Relaxed structures: TiZn3

In TiZn3, every Ti atom was replaced by Mn or Nb. Each began in the structure of TiZn3, and the atoms and the lattice relaxed within its symmetry.

TiZn3 (Pm-3m), relaxed in optB88-vdW (CP2K):
{"group": "Pm-3m", "cell": {"a": 3.933}, "sites": [["Ti", "1a", 0, 0, 0], ["Zn", "3c", 0, 0.5, 0.5]]}

NbZn3 (Pm-3m), relaxed in optB88-vdW (CP2K):
{"group": "Pm-3m", "cell": {"a": 3.95}, "sites": [["Nb", "1a", 0, 0, 0], ["Zn", "3c", 0, 0.5, 0.5]]}

MnZn3 (Pm-3m), held on the lattice of TiZn3, spin-polarized, relaxed in PBEsol (VASP):
{"group": "Pm-3m", "cell": {"a": 3.859}, "sites": [["Mn", "1a", 0, 0, 0], ["Zn", "3c", 0, 0.5, 0.5]]}

MnZn3 (Pm-3m), held on the lattice of TiZn3, spin-polarized, relaxed in PBE (GPAW):
{"group": "Pm-3m", "cell": {"a": 3.918}, "sites": [["Mn", "1a", 0, 0, 0], ["Zn", "3c", 0, 0.5, 0.5]]}

MnZn3 (Pm-3m), held on the lattice of TiZn3, spin-polarized, relaxed in r2SCAN (VASP):
{"group": "Pm-3m", "cell": {"a": 3.882}, "sites": [["Mn", "1a", 0, 0, 0], ["Zn", "3c", 0, 0.5, 0.5]]}
